Crystal record: WNbO4 (Pmmm)

WNbO4 was built from WIrO4 (Pmmm; itself made from IrO2 by substitution) by replacing Ir by Nb.

Method
VASP relaxed the cell in PBE, with PBE PAW potentials (O, Nb_sv, W_sv), a 520 eV cutoff, Gaussian smearing of 0.1 eV. A copy was also relaxed with the machine-learned potential CHGNet 0.3.0.

Computing times, on virtual CPUs of a shared server
Method | k-points | One run
PBE (VASP) | 11×5×5 | 3 min on 2 CPUs
r2SCAN (VASP) | 11×5×5 | 3 min on 4 CPUs
CHGNet 0.3.0 | n/a | under 1 s on 1 CPU
One run is the wall time to compute the 12-atom cell from scratch, at fixed geometry with those k-points, plus any analysis of its bands, orbitals and charges, which differs between methods.

A machine-learned potential finds that this structure, once disturbed, distorts and gains at least 9 meV per atom. The density of states is a broadened average over interpolated bands, and can be 20% or more from the value at the Fermi level itself. A review of the runs doubts the density of states, as the average over energy may be far from the value at the Fermi level itself, and can even change the other way.

Structure
The crystal is orthorhombic (Pmmm). Its primitive cell in POSCAR format:
WNbO4
1.0
-2.8021 0 0
0 -7.0511 0
0 0 7.071
O W Nb
8 2 2
Direct
0 0 0.2796
0.5 0.2863 0.5
0 0 0.7204
0.5 0.7137 0.5
0 0.5 0.7876
0.5 0.7841 0
0 0.5 0.2124
0.5 0.2159 0
0 0 0
0.5 0.5 0
0.5 0 0.5
0 0.5 0.5

Properties
Property | Method and value
Formation energy (eV/atom) | PBE gives −2.181
Volume per atom (Å³) | PBE gives 11.64, CHGNet 0.3.0 gives 12.47
Bulk modulus (GPa) | CHGNet 0.3.0 gives 169
Density of states within 0.4 eV of E_F (states/eV per atom) | PBE gives 0.45

It has no band gap in PBE, and the states at the Fermi level are mainly W d and Nb d.

Stability
At 0 K, CHGNet 0.3.0 finds it unstable, with imaginary vibration at the zone centre (down to 26i cm⁻¹).